Tetragonal MnAuZn6 from first principles

The starting structure is a calculated one from the Alexandria database (agm003774773).

How was it computed?
PBEsol: plane-wave DFT (GPAW), gave the structure
r2SCAN: meta-GGA DFT (VASP), at the PBEsol geometry
MS0: meta-GGA DFT (VASP), at the PBEsol geometry

Computing times, on virtual CPUs of a shared Intel Xeon server
Method | k-points | One run
PBEsol (GPAW) | 9×9×5 | 2.3 min on 6 CPUs
r2SCAN (VASP) | 9×9×5 | not given
MS0 (VASP) | 9×9×5 | not given
One run is the wall time to compute the 8-atom cell from scratch, at fixed geometry with those k-points, plus any analysis of its bands, orbitals and charges, which differs between methods.

The formation energy's elemental references include antiferromagnetic fcc Mn. MS0 is the first meta-GGA “made simple”. The density of states is a broadened average over interpolated bands, and can be 20% or more from the value at the Fermi level itself. The spins were started parallel.

Where are the atoms?
The crystal is tetragonal (P4/mmm). Its primitive cell in extended XYZ format, in Å:
8
Lattice="3.9166 0 0 0 3.9166 0 0 0 7.2535" pbc="T T T"
Mn 0 0 0
Zn 1.958 1.958 0
Zn 1.958 1.958 3.627
Zn 0 1.958 1.736
Zn 0 1.958 5.518
Zn 1.958 0 1.736
Zn 1.958 0 5.518
Au 0 0 3.627

What does the calculation predict?
Formation energy (eV/atom): PBEsol gives −0.064
Spin moment per atom (μB): PBEsol gives 0.36, r2SCAN gives 0.43, MS0 gives 0.43
Volume per atom (Å³): PBEsol gives 13.91
Density of states within 0.4 eV of E_F (states/eV per atom): PBEsol gives 0.35, r2SCAN gives 0.29, MS0 gives 0.29

It has no band gap in PBEsol, and the states at the Fermi level are mainly Mn d and Zn p.